Relaxed structures: K2In3Ga3

In K2In3Ga3, every In atom was replaced by Mg, Al, Zn or Cd. Each began in the structure of K2In3Ga3, and the atoms and the lattice relaxed within its symmetry.

K2Al3Ga3 (R3m), held on the lattice of K2In3Ga3, relaxed in PBEsol:
{"group": "R3m", "cell": {"a": 5.272, "c": 24.736}, "sites": [["Al", "3a", 0, 0, 0.1366], ["Al", "3a", 0, 0, 0.3659], ["Al", "3a", 0, 0, 0.8591], ["Ga", "3a", 0, 0, 0.2502], ["Ga", "3a", 0, 0, 0.6388], ["Ga", "3a", 0, 0, 0.7488], ["K", "3a", 0, 0, 0.5045], ["K", "3a", 0, 0, 0.9961]]}
